Relaxed structures: SrCaAg6

In SrCaAg6, a fraction x of the Ag atoms was replaced by Mg. Every composition used one cell of 8 atoms with 6 of these sites, and the atoms and the lattice relaxed.

SrCaAg6 (Pmm2), relaxed in PBEsol (VASP):
{"group": "Pmm2", "cell": {"a": 4.71, "b": 6.4, "c": 5.794}, "sites": [["Ag", "1b", 0, 0.5, 0.9007], ["Ag", "1c", 0.5, 0, 0.4191], ["Ag", "2g", 0, 0.2358, 0.5025], ["Ag", "2h", 0.5, 0.2851, 0.7777], ["Ca", "1d", 0.5, 0.5, 0.2773], ["Sr", "1a", 0, 0, 0.0078]]}

SrCaMg2Ag4 (Pmm2), relaxed in PBEsol (VASP):
{"group": "Pmm2", "cell": {"a": 4.732, "b": 7.027, "c": 5.65}, "sites": [["Ag", "2g", 0, 0.2221, 0.4897], ["Ag", "2h", 0.5, 0.2967, 0.7912], ["Ca", "1d", 0.5, 0.5, 0.3059], ["Mg", "1b", 0, 0.5, 0.8543], ["Mg", "1c", 0.5, 0, 0.4615], ["Sr", "1a", 0, 0, 0.9818]]}

SrCaMg4Ag2 (Pmm2), relaxed in PBEsol (VASP):
{"group": "Pmm2", "cell": {"a": 4.781, "b": 6.16, "c": 6.898}, "sites": [["Ag", "1b", 0, 0.5, 0.87], ["Ag", "1c", 0.5, 0, 0.4286], ["Ca", "1d", 0.5, 0.5, 0.226], ["Mg", "2g", 0, 0.2471, 0.5169], ["Mg", "2h", 0.5, 0.2593, 0.7705], ["Sr", "1a", 0, 0, 0.0661]]}

SrCaMg5Ag (Pm), relaxed in PBEsol (VASP):
{"group": "Pm", "cell": {"a": 5.805, "b": 5.114, "c": 7.126, "beta": 96.5}, "sites": [["Ag", "1b", 0.2388, 0.5, 0.6932], ["Ca", "1b", 0.7184, 0.5, 0.5429], ["Mg", "1a", 0.0589, 0, 0.4813], ["Mg", "1a", 0.491, 0, 0.7401], ["Mg", "1a", 0.5428, 0, 0.2661], ["Mg", "1b", 0.1847, 0.5, 0.2883], ["Mg", "1b", 0.5743, 0.5, 0.0191], ["Sr", "1a", 0.0258, 0, 0.9689]]}

SrCaMg6 (P4/mmm), relaxed in PBEsol (VASP):
{"group": "P4/mmm", "cell": {"a": 5.309, "c": 7.532}, "sites": [["Ca", "1d", 0.5, 0.5, 0.5], ["Mg", "1b", 0, 0, 0.5], ["Mg", "1c", 0.5, 0.5, 0], ["Mg", "4i", 0, 0.5, 0.259], ["Sr", "1a", 0, 0, 0]]}
